Relaxed structures: Bi

The outermost plane of Bi on both faces of a (0001) film of Bi was replaced by In, Sn or Sb. The film has 4 atoms in its cell. They relaxed, at the in-plane lattice that an earlier step gave it.

A (0001) film of Bi, about 8 Å thick, with In for the outermost Bi, relaxed in PBEsol (GPAW) (doubtful):
4
Lattice="4.5257 0 0 -2.2628 3.9193 0 0 0 18.5599" pbc="T T F"
In 2.263 1.306 6.852
Bi 0 0 8.012
Bi 0 2.613 10.548
In 2.263 1.306 11.708

A (0001) film of Bi, about 8 Å thick, with Sn for the outermost Bi, relaxed in PBEsol (GPAW):
4
Lattice="4.5257 0 0 -2.2628 3.9193 0 0 0 18.5599" pbc="T T F"
Sn 2.263 1.306 6.639
Bi 0 0 8.018
Bi 0 2.613 10.541
Sn 2.263 1.306 11.92
